Relaxed structures: Ca2AuCu3Ge4

In Ca2AuCu3Ge4, one Au atom in 4 was replaced by In or Pt. All runs used one cell of 40 atoms, in which the atoms and the lattice relaxed.

Ca2AuCu3Ge4 (P-4m2), relaxed in r2SCAN:
{"group": "P-4m2", "cell": {"a": 4.186, "c": 10.277}, "sites": [["Au", "1b", 0.5, 0.5, 0], ["Ca", "2g", 0, 0.5, 0.2507], ["Cu", "1a", 0, 0, 0], ["Cu", "2g", 0, 0.5, 0.628], ["Ge", "1c", 0.5, 0.5, 0.5], ["Ge", "1d", 0, 0, 0.5], ["Ge", "2g", 0, 0.5, 0.8588]]}

Ca2AuCu3Ge4 (P-4m2), relaxed in PBEsol:
{"group": "P-4m2", "cell": {"a": 4.161, "c": 10.212}, "sites": [["Au", "1b", 0.5, 0.5, 0], ["Ca", "2g", 0, 0.5, 0.2507], ["Cu", "1a", 0, 0, 0], ["Cu", "2g", 0, 0.5, 0.6284], ["Ge", "1c", 0.5, 0.5, 0.5], ["Ge", "1d", 0, 0, 0.5], ["Ge", "2g", 0, 0.5, 0.8588]]}

Ca2AuCu3Ge4 (P-4m2), relaxed in r2SCAN+SOC:
{"group": "P-4m2", "cell": {"a": 4.182, "c": 10.276}, "sites": [["Au", "1b", 0.5, 0.5, 0], ["Ca", "2g", 0, 0.5, 0.2505], ["Cu", "1a", 0, 0, 0], ["Cu", "2g", 0, 0.5, 0.6283], ["Ge", "1c", 0.5, 0.5, 0.5], ["Ge", "1d", 0, 0, 0.5], ["Ge", "2g", 0, 0.5, 0.859]]}

In substituting for Au in Ca2AuCu3Ge4 (P-4m2), 1 in 4, relaxed in r2SCAN:
{"group": "I-4m2", "cell": {"a": 8.325, "c": 20.929}, "sites": [["Au", "2b", 0, 0, 0.5], ["Au", "4f", 0, 0.5, 0.5021], ["Ca", "8i", 0, 0.249, 0.3737], ["Ca", "8i", 0, 0.2522, 0.8722], ["Cu", "8g", 0.2493, 0.2493, 0.5], ["Cu", "8i", 0, 0.2498, 0.1864], ["Cu", "8i", 0, 0.2498, 0.6851], ["Ge", "2c", 0, 0.5, 0.25], ["Ge", "2d", 0, 0.5, 0.75], ["Ge", "4e", 0, 0, 0.2504], ["Ge", "8h", 0.2495, 0.2505, 0.75], ["Ge", "8i", 0, 0.2492, 0.5714], ["Ge", "8i", 0, 0.2586, 0.0737], ["In", "2a", 0, 0, 0]]}

In substituting for Au in Ca2AuCu3Ge4 (P-4m2), 1 in 4, relaxed in PBEsol:
{"group": "I-4m2", "cell": {"a": 8.275, "c": 20.792}, "sites": [["Au", "2b", 0, 0, 0.5], ["Au", "4f", 0, 0.5, 0.5021], ["Ca", "8i", 0, 0.2487, 0.3737], ["Ca", "8i", 0, 0.2518, 0.8724], ["Cu", "8g", 0.2494, 0.2494, 0.5], ["Cu", "8i", 0, 0.2496, 0.1864], ["Cu", "8i", 0, 0.2501, 0.6849], ["Ge", "2c", 0, 0.5, 0.25], ["Ge", "2d", 0, 0.5, 0.75], ["Ge", "4e", 0, 0, 0.2505], ["Ge", "8h", 0.2493, 0.2507, 0.75], ["Ge", "8i", 0, 0.2491, 0.5715], ["Ge", "8i", 0, 0.2593, 0.0738], ["In", "2a", 0, 0, 0]]}

In substituting for Au in Ca2AuCu3Ge4 (P-4m2), 1 in 4, relaxed in r2SCAN+SOC:
{"group": "I-4m2", "cell": {"a": 8.325, "c": 20.899}, "sites": [["Au", "2b", 0, 0, 0.5], ["Au", "4f", 0, 0.5, 0.5021], ["Ca", "8i", 0, 0.2489, 0.3739], ["Ca", "8i", 0, 0.2522, 0.8722], ["Cu", "8g", 0.2493, 0.2493, 0.5], ["Cu", "8i", 0, 0.2498, 0.1864], ["Cu", "8i", 0, 0.2498, 0.685], ["Ge", "2c", 0, 0.5, 0.25], ["Ge", "2d", 0, 0.5, 0.75], ["Ge", "4e", 0, 0, 0.2504], ["Ge", "8h", 0.2494, 0.2506, 0.75], ["Ge", "8i", 0, 0.2492, 0.5712], ["Ge", "8i", 0, 0.2589, 0.0736], ["In", "2a", 0, 0, 0]]}

Pt substituting for Au in Ca2AuCu3Ge4 (P-4m2), 1 in 4, relaxed in r2SCAN:
{"group": "I-4m2", "cell": {"a": 8.354, "c": 20.527}, "sites": [["Au", "2b", 0, 0, 0.5], ["Au", "4f", 0, 0.5, 0.0009], ["Ca", "8i", 0, 0.2502, 0.3751], ["Ca", "8i", 0, 0.2514, 0.8744], ["Cu", "8g", 0.2482, 0.2482, 0], ["Cu", "8i", 0, 0.2495, 0.6862], ["Cu", "8i", 0, 0.2501, 0.1848], ["Ge", "2c", 0, 0.5, 0.25], ["Ge", "2d", 0, 0.5, 0.75], ["Ge", "4e", 0, 0, 0.2495], ["Ge", "8h", 0.249, 0.251, 0.25], ["Ge", "8i", 0, 0.2423, 0.069], ["Ge", "8i", 0, 0.2498, 0.5706], ["Pt", "2a", 0, 0, 0]]}

Pt substituting for Au in Ca2AuCu3Ge4 (P-4m2), 1 in 4, relaxed in PBEsol:
{"group": "I-4m2", "cell": {"a": 8.302, "c": 20.418}, "sites": [["Au", "2b", 0, 0, 0.5], ["Au", "4f", 0, 0.5, 0.0011], ["Ca", "8i", 0, 0.2502, 0.375], ["Ca", "8i", 0, 0.2512, 0.8744], ["Cu", "8g", 0.2479, 0.2479, 0], ["Cu", "8i", 0, 0.2495, 0.6858], ["Cu", "8i", 0, 0.2503, 0.1847], ["Ge", "2c", 0, 0.5, 0.25], ["Ge", "2d", 0, 0.5, 0.75], ["Ge", "4e", 0, 0, 0.2495], ["Ge", "8h", 0.2491, 0.2509, 0.25], ["Ge", "8i", 0, 0.2428, 0.0693], ["Ge", "8i", 0, 0.2501, 0.5706], ["Pt", "2a", 0, 0, 0]]}

Pt substituting for Au in Ca2AuCu3Ge4 (P-4m2), 1 in 4, relaxed in r2SCAN+SOC:
{"group": "I-4m2", "cell": {"a": 8.348, "c": 20.52}, "sites": [["Au", "2b", 0, 0, 0.5], ["Au", "4f", 0, 0.5, 0.0009], ["Ca", "8i", 0, 0.2503, 0.3752], ["Ca", "8i", 0, 0.2514, 0.8745], ["Cu", "8g", 0.2481, 0.2481, 0], ["Cu", "8i", 0, 0.2495, 0.686], ["Cu", "8i", 0, 0.2501, 0.1848], ["Ge", "2c", 0, 0.5, 0.25], ["Ge", "2d", 0, 0.5, 0.75], ["Ge", "4e", 0, 0, 0.2495], ["Ge", "8h", 0.249, 0.251, 0.25], ["Ge", "8i", 0, 0.2427, 0.0689], ["Ge", "8i", 0, 0.2498, 0.5704], ["Pt", "2a", 0, 0, 0]]}
